Relaxed structures: BaZrO3

One point defect at a time was put into BaZrO3: Zr vacancy; Ba vacancy. The perfect cell has 40 atoms. Its lattice was held, and the atoms relaxed.

A neutral Zr vacancy in BaZrO3 (Pm-3m), 40-atom cell, spin-polarized, relaxed in PBE (Quantum ESPRESSO):
{"group": "Pm-3m", "cell": {"a": 8.458}, "sites": [["Ba", "8g", 0.2404, 0.2404, 0.2404], ["O", "6e", 0, 0, 0.2617], ["O", "6f", 0.2495, 0.5, 0.5], ["O", "12h", 0, 0.2508, 0.5], ["Zr", "1b", 0.5, 0.5, 0.5], ["Zr", "3c", 0, 0.5, 0.5], ["Zr", "3d", 0, 0, 0.5]]}

A neutral Ba vacancy in BaZrO3 (Pm-3m), 40-atom cell, spin-polarized, relaxed in PBE (Quantum ESPRESSO):
{"group": "Pm-3m", "cell": {"a": 8.458}, "sites": [["Ba", "1b", 0.5, 0.5, 0.5], ["Ba", "3c", 0, 0.5, 0.5], ["Ba", "3d", 0, 0, 0.5], ["O", "12i", 0, 0.2601, 0.2601], ["O", "12j", 0.2521, 0.2521, 0.5], ["Zr", "8g", 0.247, 0.247, 0.247]]}
